Relaxed structures: YSc4N5

A uniaxial stress strained YSc4N5 along [1-100]. Positive strain is tensile. Indices refer to the conventional cell of the ordered crystal (R-3m). On the cubic axes of the simpler crystal in which Sc and Y aren't told apart, [1-100] is of the type <211>. The atoms and the rest of the lattice relaxed, so that the only stress is the imposed one.

YSc4N5 (R-3m), -2% uniaxial strain along [1-100], relaxed in r2SCAN (VASP):
{"group": "C2/m", "cell": {"a": 5.508, "b": 3.261, "c": 13.424, "beta": 97.84}, "sites": [["N", "2d", 0, 0.5, 0.5], ["N", "4i", 0.1006, 0, 0.3049], ["N", "4i", 0.2013, 0.5, 0.1098], ["Sc", "4i", 0.0987, 0.5, 0.7924], ["Sc", "4i", 0.1996, 0, 0.5975], ["Y", "2a", 0, 0, 0]]}

YSc4N5 (R-3m), -2% uniaxial strain along [1-100], relaxed in PBEsol (VASP):
{"group": "C2/m", "cell": {"a": 5.464, "b": 3.233, "c": 13.317, "beta": 97.89}, "sites": [["N", "2d", 0, 0.5, 0.5], ["N", "4i", 0.1007, 0, 0.3051], ["N", "4i", 0.2015, 0.5, 0.1102], ["Sc", "4i", 0.0986, 0.5, 0.7923], ["Sc", "4i", 0.1996, 0, 0.5975], ["Y", "2a", 0, 0, 0]]}

YSc4N5 (R-3m), -1% uniaxial strain along [1-100], relaxed in r2SCAN (VASP):
{"group": "C2/m", "cell": {"a": 5.565, "b": 3.253, "c": 13.403, "beta": 97.92}, "sites": [["N", "2d", 0, 0.5, 0.5], ["N", "4i", 0.1011, 0, 0.3049], ["N", "4i", 0.2022, 0.5, 0.1098], ["Sc", "4i", 0.0981, 0.5, 0.7925], ["Sc", "4i", 0.1994, 0, 0.5975], ["Y", "2a", 0, 0, 0]]}

YSc4N5 (R-3m), -1% uniaxial strain along [1-100], relaxed in PBEsol (VASP):
{"group": "C2/m", "cell": {"a": 5.52, "b": 3.226, "c": 13.292, "beta": 97.95}, "sites": [["N", "2d", 0, 0.5, 0.5], ["N", "4i", 0.1012, 0, 0.3051], ["N", "4i", 0.2024, 0.5, 0.1101], ["Sc", "4i", 0.098, 0.5, 0.7923], ["Sc", "4i", 0.1994, 0, 0.5975], ["Y", "2a", 0, 0, 0]]}

YSc4N5 (R-3m), +1% uniaxial strain along [1-100], relaxed in r2SCAN (VASP):
{"group": "C2/m", "cell": {"a": 5.677, "b": 3.239, "c": 13.367, "beta": 98.21}, "sites": [["N", "2d", 0, 0.5, 0.5], ["N", "4i", 0.1022, 0, 0.3049], ["N", "4i", 0.2043, 0.5, 0.1097], ["Sc", "4i", 0.0968, 0.5, 0.7925], ["Sc", "4i", 0.1989, 0, 0.5975], ["Y", "2a", 0, 0, 0]]}

YSc4N5 (R-3m), +1% uniaxial strain along [1-100], relaxed in PBEsol (VASP):
{"group": "C2/m", "cell": {"a": 5.631, "b": 3.212, "c": 13.251, "beta": 98.19}, "sites": [["N", "2d", 0, 0.5, 0.5], ["N", "4i", 0.1022, 0, 0.305], ["N", "4i", 0.2044, 0.5, 0.11], ["Sc", "4i", 0.0968, 0.5, 0.7923], ["Sc", "4i", 0.1989, 0, 0.5975], ["Y", "2a", 0, 0, 0]]}

YSc4N5 (R-3m), +2% uniaxial strain along [1-100], relaxed in r2SCAN (VASP):
{"group": "C2/m", "cell": {"a": 5.733, "b": 3.233, "c": 13.353, "beta": 98.42}, "sites": [["N", "2d", 0, 0.5, 0.5], ["N", "4i", 0.1027, 0, 0.3049], ["N", "4i", 0.2054, 0.5, 0.1096], ["Sc", "4i", 0.0962, 0.5, 0.7925], ["Sc", "4i", 0.1987, 0, 0.5975], ["Y", "2a", 0, 0, 0]]}

YSc4N5 (R-3m), +2% uniaxial strain along [1-100], relaxed in PBEsol (VASP):
{"group": "C2/m", "cell": {"a": 5.687, "b": 3.206, "c": 13.233, "beta": 98.36}, "sites": [["N", "2d", 0, 0.5, 0.5], ["N", "4i", 0.1027, 0, 0.305], ["N", "4i", 0.2054, 0.5, 0.1099], ["Sc", "4i", 0.0962, 0.5, 0.7923], ["Sc", "4i", 0.1987, 0, 0.5975], ["Y", "2a", 0, 0, 0]]}

YSc4N5 (R-3m), +2% uniaxial strain along [1-100], other dimensions held, relaxed in r2SCAN (VASP):
{"group": "C2/m", "cell": {"a": 5.733, "b": 3.245, "c": 13.391, "beta": 98.2}, "sites": [["N", "2d", 0, 0.5, 0.5], ["N", "4i", 0.1025, 0, 0.3049], ["N", "4i", 0.2049, 0.5, 0.1096], ["Sc", "4i", 0.0965, 0.5, 0.7925], ["Sc", "4i", 0.1988, 0, 0.5975], ["Y", "2a", 0, 0, 0]]}

YSc4N5 (R-3m), +2% uniaxial strain along [1-100], other dimensions held, relaxed in PBEsol (VASP):
{"group": "C2/m", "cell": {"a": 5.687, "b": 3.219, "c": 13.277, "beta": 98.21}, "sites": [["N", "2d", 0, 0.5, 0.5], ["N", "4i", 0.1025, 0, 0.305], ["N", "4i", 0.2049, 0.5, 0.1099], ["Sc", "4i", 0.0965, 0.5, 0.7924], ["Sc", "4i", 0.1988, 0, 0.5975], ["Y", "2a", 0, 0, 0]]}
